In6As2PSb3 (P31m)

In6As2PSb3 was derived from In2PSb (P3m1; itself made from AlP by substitution) by replacing 66.7% of the P by As in an ordered pattern.

The geometry is from PBE (our DFT code, 420 eV cutoff) under symmetry constraints. Single-point runs followed with the hybrid PBE0 (VASP). Values from the machine-learned potential PET-OMAD-S follow a separate relaxation.

Computing times, on virtual CPUs of a shared Intel Xeon (Granite Rapids) server
Method | k-points | One run
PBE (our DFT code) | 4×4×4 | 3.5 min on 1 CPU
PBE0 (VASP) | 2×2×2 | not given
PET-OMAD-S | n/a | under 1 s on 1 CPU
One run is the wall time to compute the 12-atom cell from scratch, at fixed geometry with those k-points, plus any analysis of its bands, orbitals and charges, which differs between methods.

The formation energy's elemental references include orthorhombic P.

{"space_group": "P31m (No. 157)", "abc_angstrom": [7.787, 7.787, 7.406], "angles": [90, 90, 120], "sites": [["As", "2b", 0.3333, 0.6667, 0.376], ["P", "1a", 0, 0, 0.3764], ["In", "2b", 0.3333, 0.6667, 0.0136], ["In", "1a", 0, 0, 0.0261], ["In", "3c", 0, 0.3249, 0.4839], ["Sb", "3c", 0, 0.3302, 0.8722]]}

Band gap (eV): PBE gives 0.00, PBE0 gives 0.69
Formation energy (eV/atom): PBE gives −0.138, PET-OMAD-S gives −0.103
Volume per atom (Å³): PBE gives 32.41, PET-OMAD-S gives 30.82
Bulk modulus (GPa): PBE gives 42, PET-OMAD-S gives 47

It has no band gap in PBE.

At 0 K, PBE finds no imaginary vibration at the zone centre.